Relaxed structures: Ti2N2ClBr

Sheets with different numbers of (001) layers were taken from layered Ti2N2ClBr, stacked as in the bulk. Indices refer to the conventional cell of the ordered crystal (Pmm2). Each sheet stands free in vacuum, and its atoms and in-plane lattice relaxed.

A sheet of Ti2N2ClBr (Pmm2), 1 layer, relaxed in PBE+D3(BJ):
6
Lattice="3.2993 0 0 0 3.9217 0 0 0 18.3318" pbc="T T F"
Cl 1.65 1.961 6.492
Ti 0 1.961 8.322
N 0 0 8.722
N 1.65 1.961 9.459
Ti 1.65 0 9.846
Br 0 0 11.844

A sheet of Ti2N2ClBr (Pmm2), 2 layers, relaxed in PBE+D3(BJ):
12
Lattice="3.2989 0 0 0 3.9234 0 0 0 26.3574" pbc="T T F"
Cl 1.649 1.962 6.497
Ti 0 1.962 8.327
N 0 0 8.723
N 1.649 1.962 9.463
Ti 1.649 0 9.847
Br 0 0 11.838
Cl 1.649 1.962 14.525
Ti 0 1.962 16.348
N 0 0 16.742
N 1.649 1.962 17.484
Ti 1.649 0 17.867
Br 0 0 19.864

A sheet of Ti2N2ClBr (Pmm2), 3 layers, relaxed in PBE+D3(BJ):
18
Lattice="3.2987 0 0 0 3.9245 0 0 0 34.3829" pbc="T T F"
Cl 1.649 1.962 6.512
Ti 0 1.962 8.341
N 0 0 8.736
N 1.649 1.962 9.478
Ti 1.649 0 9.862
Br 0 0 11.851
Cl 1.649 1.962 14.529
Ti 0 1.962 16.354
N 0 0 16.743
N 1.649 1.962 17.489
Ti 1.649 0 17.869
Br 0 0 19.858
Cl 1.649 1.962 22.536
Ti 0 1.962 24.361
N 0 0 24.752
N 1.649 1.962 25.495
Ti 1.649 0 25.877
Br 0 0 27.875
